Relaxed structures: NbNi8

Biaxial strain was applied to NbNi8 in the (100) plane. Positive strain is tensile. Indices refer to the conventional cell of the ordered crystal (I4/mmm). On the cubic axes of the simpler crystal in which Ni and Nb aren't told apart, (100) is of the type {110}. The atoms and the rest of the lattice relaxed, so that the only stress is the imposed one.

NbNi8 (I4/mmm), -0.75% biaxial strain in the (100) plane, spin-polarized, relaxed in PBEsol (VASP):
{"group": "Immm", "cell": {"a": 3.516, "b": 7.425, "c": 7.528}, "sites": [["Nb", "2a", 0, 0, 0], ["Ni", "4g", 0, 0.3368, 0], ["Ni", "4i", 0, 0, 0.3367], ["Ni", "8l", 0, 0.3298, 0.3297]]}

NbNi8 (I4/mmm), +0.75% biaxial strain in the (100) plane, spin-polarized, relaxed in PBEsol (VASP):
{"group": "Immm", "cell": {"a": 3.569, "b": 7.438, "c": 7.537}, "sites": [["Nb", "2a", 0, 0, 0], ["Ni", "4g", 0, 0.3366, 0], ["Ni", "4i", 0, 0, 0.3364], ["Ni", "8l", 0, 0.3299, 0.3298]]}

NbNi8 (I4/mmm), +1.5% biaxial strain in the (100) plane, spin-polarized, relaxed in PBEsol (VASP):
{"group": "Immm", "cell": {"a": 3.595, "b": 7.399, "c": 7.593}, "sites": [["Nb", "2a", 0, 0, 0], ["Ni", "4g", 0, 0.3366, 0], ["Ni", "4i", 0, 0, 0.3362], ["Ni", "8l", 0, 0.33, 0.3298]]}

NbNi8 (I4/mmm), +1.5% biaxial strain in the (100) plane, other dimensions held, spin-polarized, relaxed in PBEsol (VASP):
{"group": "Immm", "cell": {"a": 3.595, "b": 7.481, "c": 7.593}, "sites": [["Nb", "2a", 0, 0, 0], ["Ni", "4g", 0, 0.3364, 0], ["Ni", "4i", 0, 0, 0.3362], ["Ni", "8l", 0, 0.3301, 0.33]]}
